Relaxed structures: Rb2TlBr3

Films of Rb2TlBr3 were cut with (010) or (100) faces. Each has the bulk's composition, and bare surfaces. Indices refer to the conventional cell of the ordered crystal (Immm). On the cubic axes of the simpler crystal in which Rb and Tl aren't told apart, (010) is of the type {100} and (100) is of the type {110}. The in-plane lattice was held at the bulk's, and all atoms relaxed.

Rb2TlBr3 (Immm), relaxed in HSE06 (VASP):
{"group": "Immm", "cell": {"a": 4.88, "b": 6.888, "c": 14.629}, "sites": [["Br", "2d", 0, 0.5, 0], ["Br", "4j", 0, 0.5, 0.3377], ["Rb", "4i", 0, 0, 0.3335], ["Tl", "2a", 0, 0, 0]]}

The (010) surface of Rb2TlBr3 (Immm), 10.1 Å film, relaxed in HSE06 (VASP):
18
Lattice="14.6288 0 0 0 4.88 0 0 0 19.7344" pbc="T T F"
Br 0 0 6.449
Rb 2.459 2.44 6.442
Rb 12.17 2.44 6.442
Br 4.95 0 6.457
Br 9.679 0 6.457
Tl 7.314 2.44 6.561
Tl 0 0 9.867
Rb 4.843 0 9.867
Rb 9.786 0 9.867
Br 2.38 2.44 9.867
Br 7.314 2.44 9.867
Br 12.249 2.44 9.867
Tl 7.314 2.44 13.174
Br 0 0 13.286
Br 4.95 0 13.277
Br 9.679 0 13.277
Rb 2.459 2.44 13.293
Rb 12.17 2.44 13.293

The (010) surface of Rb2TlBr3 (Immm), 10.1 Å film, relaxed in PBEsol (VASP):
18
Lattice="14.3154 0 0 0 4.7718 0 0 0 19.7344" pbc="T T F"
Br 0 0 6.54
Br 4.871 0 6.522
Br 9.445 0 6.522
Rb 2.417 2.386 6.506
Rb 11.899 2.386 6.506
Tl 7.158 2.386 6.659
Tl 0 0 9.867
Rb 4.73 0 9.867
Rb 9.585 0 9.867
Br 2.306 2.386 9.867
Br 7.158 2.386 9.867
Br 12.009 2.386 9.867
Tl 7.158 2.386 13.076
Br 0 0 13.194
Br 4.871 0 13.213
Br 9.445 0 13.213
Rb 2.417 2.386 13.228
Rb 11.899 2.386 13.228

The (010) surface of Rb2TlBr3 (Immm), 10.1 Å film, relaxed in r2SCAN (VASP):
18
Lattice="14.5127 0 0 0 4.839 0 0 0 19.7344" pbc="T T F"
Br 0 0 6.486
Br 4.919 0 6.484
Br 9.594 0 6.484
Rb 2.445 2.419 6.458
Rb 12.068 2.419 6.458
Tl 7.256 2.419 6.591
Tl 0 0 9.867
Rb 4.801 0 9.867
Rb 9.712 0 9.867
Br 2.357 2.419 9.867
Br 7.256 2.419 9.867
Br 12.156 2.419 9.867
Tl 7.256 2.419 13.143
Br 0 0 13.248
Br 4.919 0 13.251
Br 9.594 0 13.251
Rb 2.445 2.419 13.277
Rb 12.068 2.419 13.277

The (100) surface of Rb2TlBr3 (Immm), 9.5 Å film, relaxed in HSE06 (VASP):
24
Lattice="14.6288 0 0 0 6.8886 0 0 0 20.1577" pbc="T T F"
Rb 2.499 3.444 6.429
Rb 12.129 3.444 6.429
Br 2.355 0 6.489
Br 12.274 0 6.489
Br 7.314 0 6.579
Tl 7.314 3.444 6.705
Tl 0 0 8.578
Br 0 3.444 8.677
Br 4.942 3.444 8.751
Br 9.687 3.444 8.751
Rb 4.884 0 8.85
Rb 9.745 0 8.85
Rb 2.431 3.444 11.308
Rb 12.198 3.444 11.308
Br 2.373 0 11.407
Br 12.256 0 11.407
Br 7.314 0 11.481
Tl 7.314 3.444 11.579
Tl 0 0 13.453
Br 0 3.444 13.579
Rb 4.815 0 13.728
Rb 9.814 0 13.728
Br 4.959 3.444 13.669
Br 9.669 3.444 13.669

The (100) surface of Rb2TlBr3 (Immm), 9.5 Å film, relaxed in PBEsol (VASP):
24
Lattice="14.3154 0 0 0 6.7342 0 0 0 20.1577" pbc="T T F"
Rb 2.463 3.367 6.49
Rb 11.852 3.367 6.49
Br 2.301 0 6.58
Br 7.158 0 6.626
Br 12.015 0 6.58
Tl 7.158 3.367 6.77
Tl 0 0 8.652
Br 0 3.367 8.705
Br 4.863 3.367 8.801
Br 9.452 3.367 8.801
Rb 4.788 0 8.893
Rb 9.527 0 8.893
Rb 2.37 3.367 11.265
Rb 11.946 3.367 11.265
Br 2.294 0 11.357
Br 12.021 0 11.357
Br 7.158 0 11.453
Tl 7.158 3.367 11.506
Tl 0 0 13.388
Br 0 3.367 13.531
Br 4.857 3.367 13.578
Br 9.458 3.367 13.578
Rb 4.694 0 13.667
Rb 9.621 0 13.667

The (100) surface of Rb2TlBr3 (Immm), 9.5 Å film, relaxed in r2SCAN (VASP):
24
Lattice="14.5127 0 0 0 6.8348 0 0 0 20.1577" pbc="T T F"
Rb 2.496 3.417 6.427
Rb 12.016 3.417 6.427
Br 2.344 0 6.544
Br 12.169 0 6.544
Br 7.256 0 6.612
Tl 7.256 3.417 6.718
Tl 0 0 8.645
Br 0 3.417 8.682
Br 4.92 3.417 8.774
Br 9.592 3.417 8.774
Rb 4.849 0 8.899
Rb 9.664 0 8.899
Rb 2.407 3.417 11.259
Rb 12.105 3.417 11.259
Br 2.336 0 11.383
Br 12.177 0 11.383
Br 7.256 0 11.476
Tl 7.256 3.417 11.512
Tl 0 0 13.44
Br 0 3.417 13.545
Br 4.913 3.417 13.613
Br 9.6 3.417 13.613
Rb 4.76 0 13.731
Rb 9.753 0 13.731
